Relaxed structures: InGaN2

One point defect at a time was put into InGaN2: N vacancy (next to 3 Ga and 1 In); Ga vacancy; O interstitial. The perfect cell has 28 atoms. Its lattice was held, and the atoms relaxed.

A neutral Ga vacancy in InGaN2 (R3m), 28-atom cell, spin-polarized, relaxed in r2SCAN (VASP):
{"group": "R3", "cell": {"a": 8.889, "c": 16.584}, "sites": [["Ga", "9b", 0.0415, 0.8134, 0.8784], ["Ga", "9b", 0.1403, 0.435, 0.2111], ["In", "3a", 0, 0, 0.7109], ["In", "9b", 0.0459, 0.8075, 0.3812], ["In", "9b", 0.1466, 0.4328, 0.7158], ["N", "3a", 0, 0, 0.0978], ["N", "3a", 0, 0, 0.5809], ["N", "9b", 0.0433, 0.6079, 0.9212], ["N", "9b", 0.0478, 0.8121, 0.7633], ["N", "9b", 0.1388, 0.4303, 0.5825], ["N", "9b", 0.142, 0.4301, 0.0956]]}

A neutral O interstitial in InGaN2 (R3m), 28-atom cell, relaxed in r2SCAN (VASP):
29
Lattice="1.6799 -4.8496 5.528 -3.3599 -3.8797 -5.528 5.0398 -0.9699 -5.528" pbc="T T T"
N 3.328 -3.906 -7.774
O 0.107 -4.817 -7.325
In 1.66 -6.828 -5.61
In 3.358 -3.969 -5.625
In 0.004 -3.882 -5.358
N 3.353 -7.779 -4.753
N 3.349 -2.024 -4.773
N -1.716 -4.894 -4.732
N 1.708 -4.92 -4.72
Ga 3.353 -2.393 -2.919
Ga -0.068 -7.707 -2.832
Ga 3.407 -7.671 -2.834
Ga 1.66 -4.962 -2.807
Ga 5.104 -4.952 -2.848
Ga -1.74 -4.886 -2.82
Ga 0.012 -1.98 -2.786
N -0.066 -5.813 -2.234
N 3.41 -5.794 -2.209
N 1.623 -3.078 -2.241
N 5.089 -3.09 -2.244
N 1.675 -8.192 -2.06
In 0.004 -5.869 -0.076
In 1.683 -2.931 -0.082
In 3.358 -5.852 -0.041
In -0.014 -0.026 -0.025
N 1.679 -6.757 0.843
N 0.014 -3.93 0.754
N 3.347 -3.906 0.776
N 1.716 -4.918 3.333

A neutral O interstitial in InGaN2 (R3m), 28-atom cell, relaxed in PBEsol (Quantum ESPRESSO):
29
Lattice="1.6734 -4.8308 5.5089 -3.3469 -3.8646 -5.5089 5.0203 -0.9662 -5.5089" pbc="T T T"
N 3.313 -3.89 -7.749
O 0.18 -4.799 -7.304
In 1.649 -6.799 -5.594
In 3.34 -3.955 -5.61
In 5.002 -0.99 -5.536
In 0 -3.861 -5.337
N 3.332 -2.017 -4.765
N 3.335 -7.748 -4.738
N -1.711 -4.875 -4.723
N 1.698 -4.899 -4.704
Ga 3.34 -2.389 -2.913
Ga -0.067 -7.684 -2.817
Ga 3.39 -7.636 -2.822
Ga -1.736 -4.866 -2.81
Ga 1.651 -4.942 -2.794
Ga 5.083 -4.935 -2.838
Ga 0.007 -1.972 -2.772
N -0.066 -5.793 -2.224
N 3.394 -5.766 -2.198
N 1.614 -3.059 -2.229
N 5.071 -3.082 -2.234
N 1.669 -8.176 -2.043
In -0.001 -5.847 -0.078
In 1.675 -2.922 -0.082
In 3.342 -5.828 -0.044
N 0.01 -3.914 0.747
N 1.67 -6.724 0.84
N 3.333 -3.892 0.772
N 1.707 -4.9 3.326
